Relaxed structures: YVO4

In YVO4, every Y atom was replaced by Sc, Gd or Bi. Each began in the structure of YVO4, and the atoms and the lattice relaxed within its symmetry.

YVO4 (I41/a), relaxed in PBEsol+U (VASP):
{"group": "I4_1/a", "origin": 2, "cell": {"a": 5.031, "c": 11.122}, "sites": [["O", "16f", 0.1495, 0.4946, 0.2931], ["V", "4b", 0, 0.25, 0.625], ["Y", "4a", 0, 0.25, 0.125]]}

YVO4 (I41/a), relaxed in optB88-vdW (CP2K):
{"group": "I4_1/a", "origin": 2, "cell": {"a": 5.052, "c": 11.271}, "sites": [["O", "16f", 0.1454, 0.4946, 0.2943], ["V", "4b", 0, 0.25, 0.625], ["Y", "4a", 0, 0.25, 0.125]]}

ScVO4 (I41/a), relaxed in PBEsol (our DFT code):
{"group": "I4_1/a", "origin": 2, "cell": {"a": 4.836, "c": 10.55}, "sites": [["O", "16f", 0.1621, 0.488, 0.2921], ["Sc", "4a", 0, 0.25, 0.125], ["V", "4b", 0, 0.25, 0.625]]}

ScVO4 (I41/a), relaxed in HSEsol (our DFT code):
{"group": "I4_1/a", "origin": 2, "cell": {"a": 4.804, "c": 10.508}, "sites": [["O", "16f", 0.1603, 0.4893, 0.2927], ["Sc", "4a", 0, 0.25, 0.125], ["V", "4b", 0, 0.25, 0.625]]}

GdVO4 (I41/a), spin-polarized, relaxed in HSE06 (our DFT code):
{"group": "I4_1/a", "origin": 2, "cell": {"a": 5.064, "c": 11.406}, "sites": [["Gd", "4a", 0, 0.25, 0.125], ["O", "16f", 0.1384, 0.001, 0.2961], ["V", "4b", 0, 0.25, 0.625]]}

GdVO4 (I41/a), spin-polarized, relaxed in HSEsol (our DFT code):
{"group": "I4_1/a", "origin": 2, "cell": {"a": 5.023, "c": 11.274}, "sites": [["Gd", "4a", 0, 0.25, 0.125], ["O", "16f", 0.1397, 0.0011, 0.2953], ["V", "4b", 0, 0.25, 0.625]]}

BiVO4 (I41/a), relaxed in SG4 (VASP):
{"group": "I4_1/a", "origin": 2, "cell": {"a": 5.111, "c": 11.576}, "sites": [["Bi", "4a", 0, 0.25, 0.125], ["O", "16f", 0.1398, 0.0002, 0.7043], ["V", "4b", 0, 0.25, 0.625]]}

BiVO4 (I41/a), relaxed in PBEsol+U (VASP):
{"group": "I4_1/a", "origin": 2, "cell": {"a": 5.132, "c": 11.538}, "sites": [["Bi", "4a", 0, 0.25, 0.125], ["O", "16f", 0.1436, 0.4994, 0.2948], ["V", "4b", 0, 0.25, 0.625]]}

BiVO4 (I41/a), relaxed in HSEsol (our DFT code):
{"group": "I4_1/a", "origin": 2, "cell": {"a": 5.071, "c": 11.5}, "sites": [["Bi", "4a", 0, 0.25, 0.125], ["O", "16f", 0.1382, 0.0014, 0.7037], ["V", "4b", 0, 0.25, 0.625]]}

BiVO4 (I41/a), held on the lattice of YVO4, relaxed in PBEsol (our DFT code):
{"group": "I4_1/a", "origin": 2, "cell": {"a": 5.005, "c": 11.131}, "sites": [["Bi", "4a", 0, 0.25, 0.125], ["O", "16f", 0.1471, 0.498, 0.7073], ["V", "4b", 0, 0.25, 0.625]]}

BiVO4 (I41/a), held on the lattice of YVO4, relaxed in r2SCAN (our DFT code):
{"group": "I4_1/a", "origin": 2, "cell": {"a": 5.028, "c": 11.203}, "sites": [["Bi", "4a", 0, 0.25, 0.125], ["O", "16f", 0.1452, 0.0019, 0.7066], ["V", "4b", 0, 0.25, 0.625]]}

BiVO4 (I41/a), held on the lattice of YVO4, relaxed in HSE06 (our DFT code):
{"group": "I4_1/a", "origin": 2, "cell": {"a": 5.015, "c": 11.211}, "sites": [["Bi", "4a", 0, 0.25, 0.125], ["O", "16f", 0.1426, 0.498, 0.7057], ["V", "4b", 0, 0.25, 0.625]]}

BiVO4 (I41/a), held on the lattice of YVO4, relaxed in HSEsol (our DFT code):
{"group": "I4_1/a", "origin": 2, "cell": {"a": 4.976, "c": 11.087}, "sites": [["Bi", "4a", 0, 0.25, 0.125], ["O", "16f", 0.1446, 0.0024, 0.7065], ["V", "4b", 0, 0.25, 0.625]]}
